Relaxed structures: AuCu3

Hydrostatic pressure was applied to AuCu3. The atoms and the lattice relaxed at each pressure.

AuCu3 (Pm-3m), relaxed in SCAN (VASP):
{"group": "Pm-3m", "cell": {"a": 3.706}, "sites": [["Au", "1a", 0, 0, 0], ["Cu", "3c", 0, 0.5, 0.5]]}

AuCu3 (Pm-3m), relaxed in vdW-DF2 (SIESTA):
{"group": "Pm-3m", "cell": {"a": 3.912}, "sites": [["Au", "1a", 0, 0, 0], ["Cu", "3c", 0, 0.5, 0.5]]}

AuCu3 (Pm-3m), at 4 GPa, relaxed in LDA (GPAW):
{"group": "Pm-3m", "cell": {"a": 3.659}, "sites": [["Au", "1a", 0, 0, 0], ["Cu", "3c", 0, 0.5, 0.5]]}

AuCu3 (Pm-3m), at 4 GPa, relaxed in SCAN (VASP):
{"group": "Pm-3m", "cell": {"a": 3.68}, "sites": [["Au", "1a", 0, 0, 0], ["Cu", "3c", 0, 0.5, 0.5]]}

AuCu3 (Pm-3m), at 4 GPa, relaxed in vdW-DF2 (SIESTA):
{"group": "Pm-3m", "cell": {"a": 3.871}, "sites": [["Au", "1a", 0, 0, 0], ["Cu", "3c", 0, 0.5, 0.5]]}

AuCu3 (Pm-3m), at 8 GPa, relaxed in LDA (GPAW):
{"group": "Pm-3m", "cell": {"a": 3.637}, "sites": [["Au", "1a", 0, 0, 0], ["Cu", "3c", 0, 0.5, 0.5]]}

AuCu3 (Pm-3m), at 8 GPa, relaxed in SCAN (VASP):
{"group": "Pm-3m", "cell": {"a": 3.659}, "sites": [["Au", "1a", 0, 0, 0], ["Cu", "3c", 0, 0.5, 0.5]]}

AuCu3 (Pm-3m), at 8 GPa, relaxed in vdW-DF2 (SIESTA):
{"group": "Pm-3m", "cell": {"a": 3.83}, "sites": [["Au", "1a", 0, 0, 0], ["Cu", "3c", 0, 0.5, 0.5]]}

AuCu3 (Pm-3m), at 12 GPa, relaxed in LDA (GPAW):
{"group": "Pm-3m", "cell": {"a": 3.617}, "sites": [["Au", "1a", 0, 0, 0], ["Cu", "3c", 0, 0.5, 0.5]]}

AuCu3 (Pm-3m), at 12 GPa, relaxed in SCAN (VASP):
{"group": "Pm-3m", "cell": {"a": 3.637}, "sites": [["Au", "1a", 0, 0, 0], ["Cu", "3c", 0, 0.5, 0.5]]}

AuCu3 (Pm-3m), at 12 GPa, relaxed in vdW-DF2 (SIESTA):
{"group": "Pm-3m", "cell": {"a": 3.798}, "sites": [["Au", "1a", 0, 0, 0], ["Cu", "3c", 0, 0.5, 0.5]]}
